Relaxed structures: Y6Rh5Cu

Films of Y6Rh5Cu with (010) faces were cut to different thicknesses. Each has the bulk's composition, and bare surfaces. Indices refer to the conventional cell of the ordered crystal (Cmmm). On the cubic axes of the simpler crystal in which Cu and Rh aren't told apart, (010) is of the type {110}. The in-plane lattice was held at the bulk's, and all atoms relaxed.

Y6Rh5Cu (Cmmm), relaxed in PBEsol:
{"group": "Cmmm", "cell": {"a": 4.766, "b": 14.332, "c": 6.846}, "sites": [["Cu", "2c", 0, 0.5, 0.5], ["Rh", "2b", 0, 0.5, 0], ["Rh", "4i", 0, 0.1675, 0], ["Rh", "4j", 0, 0.1656, 0.5], ["Y", "4k", 0, 0, 0.2472], ["Y", "8n", 0, 0.3323, 0.2495]]}

The (010) surface of Y6Rh5Cu (Cmmm), 7.2 Å film, relaxed in r2SCAN:
12
Lattice="6.9199 0 0 0 4.8094 0 0 0 17.8039" pbc="T T F"
Y 1.698 0 6.405
Y 5.222 0 6.405
Rh 0 2.405 6.674
Rh 3.46 2.405 6.714
Rh 0 0 8.902
Cu 3.46 0 8.902
Y 1.702 2.405 8.902
Y 5.218 2.405 8.902
Rh 0 2.405 11.13
Rh 3.46 2.405 11.09
Y 1.698 0 11.399
Y 5.222 0 11.399

The (010) surface of Y6Rh5Cu (Cmmm), 7.2 Å film, relaxed in PBEsol:
12
Lattice="6.846 0 0 0 4.7653 0 0 0 17.8039" pbc="T T F"
Y 1.681 0 6.428
Y 5.165 0 6.428
Rh 0 2.383 6.699
Rh 3.423 2.383 6.735
Rh 0 0 8.902
Cu 3.423 0 8.902
Y 1.686 2.383 8.902
Y 5.16 2.383 8.902
Rh 0 2.383 11.105
Rh 3.423 2.383 11.069
Y 1.681 0 11.375
Y 5.165 0 11.375

The (010) surface of Y6Rh5Cu (Cmmm), 14.3 Å film, relaxed in r2SCAN:
24
Lattice="6.9199 0 0 0 4.8094 0 0 0 24.9699" pbc="T T F"
Y 1.691 0 6.339
Y 5.229 0 6.339
Rh 0 2.405 6.674
Rh 3.46 2.405 6.735
Cu 3.46 0 8.695
Rh 0 0 8.795
Y 1.703 2.405 8.876
Y 5.217 2.405 8.876
Y 1.728 0 11.276
Y 5.192 0 11.276
Rh 0 2.405 11.333
Rh 3.46 2.405 11.315
Rh 0 0 13.637
Rh 3.46 0 13.655
Y 1.728 2.405 13.694
Y 5.192 2.405 13.694
Y 1.703 0 16.094
Y 5.217 0 16.094
Rh 0 2.405 16.175
Cu 3.46 2.405 16.275
Rh 3.46 0 18.235
Rh 0 0 18.296
Y 1.691 2.405 18.631
Y 5.229 2.405 18.631

The (010) surface of Y6Rh5Cu (Cmmm), 14.3 Å film, relaxed in PBEsol:
24
Lattice="6.846 0 0 0 4.7653 0 0 0 24.9699" pbc="T T F"
Y 1.674 0 6.4
Y 5.172 0 6.4
Rh 0 2.383 6.736
Rh 3.423 2.383 6.795
Cu 3.423 0 8.721
Rh 0 0 8.821
Y 1.686 2.383 8.917
Y 5.16 2.383 8.917
Y 1.709 0 11.285
Y 5.137 0 11.285
Rh 3.423 2.383 11.334
Rh 0 2.383 11.351
Rh 0 0 13.619
Rh 3.423 0 13.636
Y 1.709 2.383 13.685
Y 5.137 2.383 13.685
Y 1.686 0 16.053
Y 5.16 0 16.053
Rh 0 2.383 16.149
Cu 3.423 2.383 16.249
Rh 0 0 18.234
Rh 3.423 0 18.175
Y 1.674 2.383 18.569
Y 5.172 2.383 18.569

The (010) surface of Y6Rh5Cu (Cmmm), 21.5 Å film, relaxed in r2SCAN:
36
Lattice="6.9199 0 0 0 4.8094 0 0 0 32.1359" pbc="T T F"
Y 1.69 0 6.301
Y 5.23 0 6.301
Rh 0 2.405 6.633
Rh 3.46 2.405 6.691
Cu 3.46 0 8.661
Rh 0 0 8.77
Y 1.704 2.405 8.835
Y 5.216 2.405 8.835
Y 1.728 0 11.237
Y 5.192 0 11.237
Rh 0 2.405 11.289
Rh 3.46 2.405 11.27
Rh 0 0 13.635
Y 1.726 2.405 13.637
Y 5.194 2.405 13.637
Rh 3.46 0 13.663
Y 1.707 0 16.068
Y 5.212 0 16.068
Rh 0 2.405 16.068
Cu 3.46 2.405 16.068
Rh 0 0 18.501
Rh 3.46 0 18.473
Y 1.726 2.405 18.499
Y 5.194 2.405 18.499
Rh 0 2.405 20.847
Y 1.728 0 20.899
Y 5.192 0 20.899
Rh 3.46 2.405 20.866
Y 1.704 2.405 23.301
Y 5.216 2.405 23.301
Rh 0 0 23.366
Cu 3.46 0 23.474
Rh 3.46 2.405 25.445
Rh 0 2.405 25.502
Y 1.69 0 25.835
Y 5.23 0 25.835

The (010) surface of Y6Rh5Cu (Cmmm), 21.5 Å film, relaxed in PBEsol:
36
Lattice="6.846 0 0 0 4.7653 0 0 0 32.1359" pbc="T T F"
Y 1.674 0 6.396
Y 5.172 0 6.396
Rh 0 2.383 6.729
Rh 3.423 2.383 6.784
Cu 3.423 0 8.724
Rh 0 0 8.831
Y 1.687 2.383 8.91
Y 5.159 2.383 8.91
Y 1.71 0 11.281
Y 5.136 0 11.281
Rh 0 2.383 11.339
Rh 3.423 2.383 11.323
Rh 0 0 13.656
Rh 3.423 0 13.683
Y 1.707 2.383 13.663
Y 5.139 2.383 13.663
Y 1.689 0 16.068
Y 5.157 0 16.068
Rh 0 2.383 16.068
Cu 3.423 2.383 16.068
Rh 0 0 18.48
Rh 3.423 0 18.453
Y 1.707 2.383 18.473
Y 5.139 2.383 18.473
Rh 0 2.383 20.797
Rh 3.423 2.383 20.813
Y 1.71 0 20.855
Y 5.136 0 20.855
Y 1.687 2.383 23.226
Y 5.159 2.383 23.226
Rh 0 0 23.305
Cu 3.423 0 23.412
Rh 0 2.383 25.407
Rh 3.423 2.383 25.352
Y 1.674 0 25.739
Y 5.172 0 25.739
